Tetragonal Ba2PbSe4 from first principles

Ba2PbSe4 was built from Ba2MnO4 (I4/mmm) by replacing O by Se, then replacing Mn by Pb.

How was it computed?
We optimised the atoms and lattice with plane-wave r2SCAN in VASP, keeping the symmetry. For comparison we relaxed it with PBEsol (VASP) and the machine-learned potential MACE-MPA-0.

Computing times, on virtual CPUs of a shared Intel Xeon server
Method | k-points | One run
r2SCAN (VASP) | 5×5×5 | not given
r2SCAN (GPAW) | 5×5×5 | 31 min on 8 CPUs
PBEsol (VASP) | 5×5×5 | not given
OFR2 (VASP) | 5×5×5 | not given
HSE06 (VASP) | 3×3×3 | not given
MACE-MPA-0 | n/a | under 1 s on 1 CPU
One run is the wall time to compute the 14-atom cell from scratch, at fixed geometry with those k-points, plus any analysis of its bands, orbitals and charges, which differs between methods.

A machine-learned potential finds that this structure, once disturbed, distorts and gains at least 142 meV per atom.

What does the calculation predict?
Formation energy (eV/atom): r2SCAN gives −1.313, PBEsol gives −1.077, MACE-MPA-0 gives −1.107
Volume per atom (Å³): r2SCAN gives 34.08, PBEsol gives 33.04, MACE-MPA-0 gives 35.49

It has no band gap in r2SCAN.

What is known of its stability?
At 0 K, MACE-MPA-0 finds it unstable, with imaginary vibration at the zone centre (down to 50i cm⁻¹).

Where are the atoms?
data_Ba2PbSe4
_symmetry_space_group_name_H-M 'I4/mmm'
_symmetry_Int_Tables_number 139
_cell_length_a 5.399
_cell_length_b 5.399
_cell_length_c 16.368
_cell_angle_alpha 90
_cell_angle_beta 90
_cell_angle_gamma 90
loop_
_atom_site_label
_atom_site_fract_x
_atom_site_fract_y
_atom_site_fract_z
Se1 0 0.5 0
Se2 0 0 0.17
Pb1 0 0 0
Ba1 0 0 0.3638

Pb has 6 Se at 2.70 to 2.78 Å.